Relaxed structures: InGa3As4

Biaxial strain was applied to InGa3As4 in the (100) plane. Positive strain is tensile. Indices refer to the conventional cell of the ordered crystal (Cm). On the hexagonal axes of the simpler crystal in which Ga and In aren't told apart, (100) is of the type {0001}. The atoms and the rest of the lattice relaxed, so that the only stress is the imposed one.

InGa3As4 (Cm), relaxed in PBE (GPAW):
{"group": "Cm", "cell": {"a": 15.399, "b": 4.139, "c": 7.173, "beta": 117.63}, "sites": [["As", "2a", 0.0626, 0, 0.3841], ["As", "2a", 0.0702, 0.5, 0.915], ["As", "2a", 0.3056, 0.5, 0.4748], ["As", "2a", 0.3138, 0, 0.9784], ["Ga", "2a", 0.0002, 0.5, 0.1643], ["Ga", "2a", 0.2467, 0, 0.5805], ["Ga", "2a", 0.2535, 0.5, 0.0873], ["In", "2a", 0.4993, 0.5, 0.6676]]}

InGa3As4 (Cm), relaxed in rSCAN (VASP):
{"group": "Cm", "cell": {"a": 15.169, "b": 4.077, "c": 7.065, "beta": 117.63}, "sites": [["As", "2a", 0.0631, 0, 0.3833], ["As", "2a", 0.0703, 0.5, 0.9174], ["As", "2a", 0.3057, 0.5, 0.4743], ["As", "2a", 0.3134, 0, 0.9778], ["Ga", "2a", 0.2472, 0, 0.5794], ["Ga", "2a", 0.2529, 0.5, 0.0871], ["Ga", "2a", 0.4995, 0, 0.1648], ["In", "2a", 0.4999, 0.5, 0.668]]}

InGa3As4 (Cm), relaxed in PBE+D3(BJ) (SIESTA):
{"group": "Cm", "cell": {"a": 15.295, "b": 4.109, "c": 7.124, "beta": 117.59}, "sites": [["As", "2a", 0.0625, 0, 0.3833], ["As", "2a", 0.071, 0.5, 0.9165], ["As", "2a", 0.305, 0.5, 0.4745], ["As", "2a", 0.3141, 0, 0.9783], ["Ga", "2a", 0.0001, 0.5, 0.1639], ["Ga", "2a", 0.2463, 0, 0.5805], ["Ga", "2a", 0.2541, 0.5, 0.0877], ["In", "2a", 0.4989, 0.5, 0.6673]]}

InGa3As4 (Cm), -0.8% biaxial strain in the (100) plane, relaxed in PBE (GPAW):
{"group": "Cm", "cell": {"a": 15.414, "b": 4.106, "c": 7.115, "beta": 117.36}, "sites": [["As", "2a", 0.0629, 0, 0.3847], ["As", "2a", 0.0708, 0.5, 0.9155], ["As", "2a", 0.3057, 0.5, 0.475], ["As", "2a", 0.3144, 0, 0.9787], ["Ga", "2a", 0.0001, 0.5, 0.164], ["Ga", "2a", 0.2462, 0, 0.5803], ["Ga", "2a", 0.2534, 0.5, 0.0868], ["In", "2a", 0.4985, 0.5, 0.667]]}

InGa3As4 (Cm), -0.8% biaxial strain in the (100) plane, relaxed in rSCAN (VASP):
{"group": "Cm", "cell": {"a": 15.185, "b": 4.044, "c": 7.006, "beta": 117.33}, "sites": [["As", "2a", 0.063, 0, 0.3836], ["As", "2a", 0.0714, 0.5, 0.9186], ["As", "2a", 0.3059, 0.5, 0.4748], ["As", "2a", 0.3139, 0, 0.9775], ["Ga", "2a", 0.246, 0, 0.578], ["Ga", "2a", 0.2532, 0.5, 0.0872], ["Ga", "2a", 0.4993, 0, 0.1641], ["In", "2a", 0.4992, 0.5, 0.6683]]}

InGa3As4 (Cm), -0.8% biaxial strain in the (100) plane, relaxed in PBE+D3(BJ) (SIESTA):
{"group": "Cm", "cell": {"a": 15.308, "b": 4.076, "c": 7.067, "beta": 117.32}, "sites": [["As", "2a", 0.0628, 0, 0.3839], ["As", "2a", 0.0717, 0.5, 0.917], ["As", "2a", 0.3051, 0.5, 0.4746], ["As", "2a", 0.3147, 0, 0.9785], ["Ga", "2a", 0, 0.5, 0.1637], ["Ga", "2a", 0.2457, 0, 0.5802], ["Ga", "2a", 0.254, 0.5, 0.0872], ["In", "2a", 0.4981, 0.5, 0.6669]]}

InGa3As4 (Cm), +0.8% biaxial strain in the (100) plane, relaxed in PBE (GPAW):
{"group": "Cm", "cell": {"a": 15.386, "b": 4.172, "c": 7.23, "beta": 117.89}, "sites": [["As", "2a", 0.0623, 0, 0.3837], ["As", "2a", 0.0696, 0.5, 0.9146], ["As", "2a", 0.3055, 0.5, 0.4746], ["As", "2a", 0.3133, 0, 0.978], ["Ga", "2a", 0.0004, 0.5, 0.1646], ["Ga", "2a", 0.2471, 0, 0.5806], ["Ga", "2a", 0.2536, 0.5, 0.0878], ["In", "2a", 0.0001, 0, 0.6681]]}

InGa3As4 (Cm), +0.8% biaxial strain in the (100) plane, relaxed in rSCAN (VASP):
{"group": "Cm", "cell": {"a": 15.16, "b": 4.109, "c": 7.119, "beta": 117.87}, "sites": [["As", "2a", 0.0629, 0, 0.3836], ["As", "2a", 0.0696, 0.5, 0.9173], ["As", "2a", 0.3056, 0.5, 0.4735], ["As", "2a", 0.3129, 0, 0.977], ["Ga", "2a", 0.2478, 0, 0.5791], ["Ga", "2a", 0.253, 0.5, 0.0867], ["Ga", "2a", 0.4996, 0, 0.1657], ["In", "2a", 0.0007, 0, 0.6692]]}

InGa3As4 (Cm), +0.8% biaxial strain in the (100) plane, relaxed in PBE+D3(BJ) (SIESTA):
{"group": "Cm", "cell": {"a": 15.282, "b": 4.141, "c": 7.181, "beta": 117.86}, "sites": [["As", "2a", 0.0623, 0, 0.3827], ["As", "2a", 0.0703, 0.5, 0.916], ["As", "2a", 0.3049, 0.5, 0.4743], ["As", "2a", 0.3135, 0, 0.9779], ["Ga", "2a", 0.0002, 0.5, 0.1643], ["Ga", "2a", 0.2469, 0, 0.5808], ["Ga", "2a", 0.2541, 0.5, 0.0882], ["In", "2a", 0.4999, 0.5, 0.6678]]}

InGa3As4 (Cm), +1.6% biaxial strain in the (100) plane, relaxed in PBE (GPAW):
{"group": "Cm", "cell": {"a": 15.375, "b": 4.205, "c": 7.287, "beta": 118.16}, "sites": [["As", "2a", 0.062, 0, 0.3832], ["As", "2a", 0.069, 0.5, 0.9141], ["As", "2a", 0.3054, 0.5, 0.4744], ["As", "2a", 0.3129, 0, 0.9777], ["Ga", "2a", 0.0006, 0.5, 0.1648], ["Ga", "2a", 0.2476, 0, 0.5808], ["Ga", "2a", 0.2538, 0.5, 0.0882], ["In", "2a", 0.0008, 0, 0.6687]]}

InGa3As4 (Cm), +1.6% biaxial strain in the (100) plane, relaxed in rSCAN (VASP):
{"group": "Cm", "cell": {"a": 15.154, "b": 4.142, "c": 7.175, "beta": 118.09}, "sites": [["As", "2a", 0.0627, 0, 0.3834], ["As", "2a", 0.069, 0.5, 0.9172], ["As", "2a", 0.3055, 0.5, 0.4729], ["As", "2a", 0.3125, 0, 0.9765], ["Ga", "2a", 0.2482, 0, 0.5791], ["Ga", "2a", 0.2528, 0.5, 0.0864], ["Ga", "2a", 0.4997, 0, 0.1665], ["In", "2a", 0.0015, 0, 0.6701]]}

InGa3As4 (Cm), +1.6% biaxial strain in the (100) plane, relaxed in PBE+D3(BJ) (SIESTA):
{"group": "Cm", "cell": {"a": 15.27, "b": 4.174, "c": 7.238, "beta": 118.12}, "sites": [["As", "2a", 0.0619, 0, 0.3822], ["As", "2a", 0.0696, 0.5, 0.9156], ["As", "2a", 0.3049, 0.5, 0.4742], ["As", "2a", 0.3129, 0, 0.9775], ["Ga", "2a", 0.0003, 0.5, 0.1644], ["Ga", "2a", 0.2474, 0, 0.581], ["Ga", "2a", 0.2543, 0.5, 0.0888], ["In", "2a", 0.0007, 0, 0.6683]]}

InGa3As4 (Cm), +1.6% biaxial strain in the (100) plane, other dimensions held, relaxed in PBE (GPAW):
{"group": "Cm", "cell": {"a": 15.452, "b": 4.205, "c": 7.287, "beta": 118.0}, "sites": [["As", "2a", 0.0622, 0, 0.3836], ["As", "2a", 0.0692, 0.5, 0.9142], ["As", "2a", 0.3056, 0.5, 0.4745], ["As", "2a", 0.3131, 0, 0.978], ["Ga", "2a", 0.0005, 0.5, 0.1647], ["Ga", "2a", 0.2473, 0, 0.5806], ["Ga", "2a", 0.2536, 0.5, 0.0879], ["In", "2a", 0.0005, 0, 0.6685]]}

InGa3As4 (Cm), +1.6% biaxial strain in the (100) plane, other dimensions held, relaxed in rSCAN (VASP):
{"group": "Cm", "cell": {"a": 15.22, "b": 4.142, "c": 7.175, "beta": 117.98}, "sites": [["As", "2a", 0.0629, 0, 0.3837], ["As", "2a", 0.0692, 0.5, "11/12"], ["As", "2a", 0.3056, 0.5, 0.4732], ["As", "2a", 0.3128, 0, 0.9772], ["Ga", "2a", 0.248, 0, 0.5794], ["Ga", "2a", 0.2527, 0.5, 0.0863], ["Ga", "2a", 0.5, 0, 0.1661], ["In", "2a", 0.0009, 0, 0.6694]]}

InGa3As4 (Cm), +1.6% biaxial strain in the (100) plane, other dimensions held, relaxed in PBE+D3(BJ) (SIESTA):
{"group": "Cm", "cell": {"a": 15.348, "b": 4.174, "c": 7.238, "beta": 117.97}, "sites": [["As", "2a", 0.0621, 0, 0.3828], ["As", "2a", 0.0699, 0.5, 0.9157], ["As", "2a", 0.305, 0.5, 0.4742], ["As", "2a", 0.3132, 0, 0.9777], ["Ga", "2a", 0.0003, 0.5, 0.1645], ["Ga", "2a", 0.2471, 0, 0.5807], ["Ga", "2a", 0.254, 0.5, 0.0882], ["In", "2a", 0.0003, 0, 0.6682]]}
